Crystal record: ZrTiNi4Si12 (C2/m)

This crystal was modelled from TiNi2Si6 (Immm; itself made from NiSi2 by substitution) by replacing 50% of the Ti by Zr in an ordered pattern.

How was it computed?
Structure relaxed by r2SCAN in the program VASP. Relaxed separately: PBEsol (VASP) and the machine-learned potential SevenNet-l3i5.

Computing times, on virtual CPUs of a shared Intel Xeon server
Method | k-points | One run
r2SCAN (VASP) | 6×6×5 | not given
PBEsol (VASP) | 6×6×5 | not given
mBEEF (VASP) | 6×6×5 | not given
TPSS (Quantum ESPRESSO) | 6×6×5 | 12 min on 16 CPUs
HSE06 (VASP) | 6×6×6 | not given
SevenNet-l3i5 | n/a | 1.1 s on 1 CPU
One run is the wall time to compute the 18-atom cell from scratch, at fixed geometry with those k-points, plus any analysis of its bands, orbitals and charges, which differs between methods. HSE06 (VASP) takes its exact exchange from every second k-point along each axis.

The properties listed below are for a state with no moment on Ni. Optical values are for the mean permittivity over polarisations, from direct transitions, broadened by 0.1 eV or more, and lack excitons, local fields and phonons. They have a k-mesh of their own (8×8×8), which can leave them a few per cent off. Free electrons have Gaussian fillings of 0.2 eV here, and an assumed damping of 0.1 eV. In tests on known metals, the reflectance of orange or red light was typically 5 points off, but up to 30 in coloured ones such as copper and gold.

What does the calculation predict?
Formation energy (eV/atom): r2SCAN gives −0.258, PBEsol gives −0.362, SevenNet-l3i5 gives −0.369
Volume per atom (Å³): r2SCAN gives 14.41, PBEsol gives 14.30, SevenNet-l3i5 gives 14.51
Reflectance at 589 nm (%): r2SCAN gives 51.1, PBEsol gives 53.0
Refractive index at 589 nm: r2SCAN gives 3.70, PBEsol gives 3.78

It has no band gap in r2SCAN. It has none in HSE06 either.

What is known of its stability?
At 0 K, SevenNet-l3i5 finds no imaginary vibration in a supercell of 72 atoms. Its r2SCAN energy of mixing from TiNi2Si6 and ZrNi2Si6 in the Immm structure is +9 meV/atom.

Where are the atoms?
The crystal is monoclinic (C2/m). Its primitive cell in extended XYZ format, in Å:
18
Lattice="5.3447 -1.8406 -3.2966 5.3447 1.8406 3.2966 0 -7.3611 -0.0007" pbc="T T T"
Si 3.484 -3.679 1.928
Si 3.523 0.001 1.865
Si 7.166 -7.362 -1.866
Si 7.205 -3.682 -1.929
Si 5.345 -1.806 -1.999
Si 5.345 -5.553 -2.008
Si 3.484 -3.682 -1.929
Si 3.523 -7.362 -1.866
Si 7.166 0.001 1.865
Si 7.205 -3.679 1.928
Si 5.345 -1.808 2.007
Si 5.345 -5.555 1.998
Zr 5.345 -3.681 0
Ti 5.345 0 0
Ni 2.123 -3.681 0
Ni 2.095 0 0
Ni 8.594 0 0
Ni 8.567 -3.681 0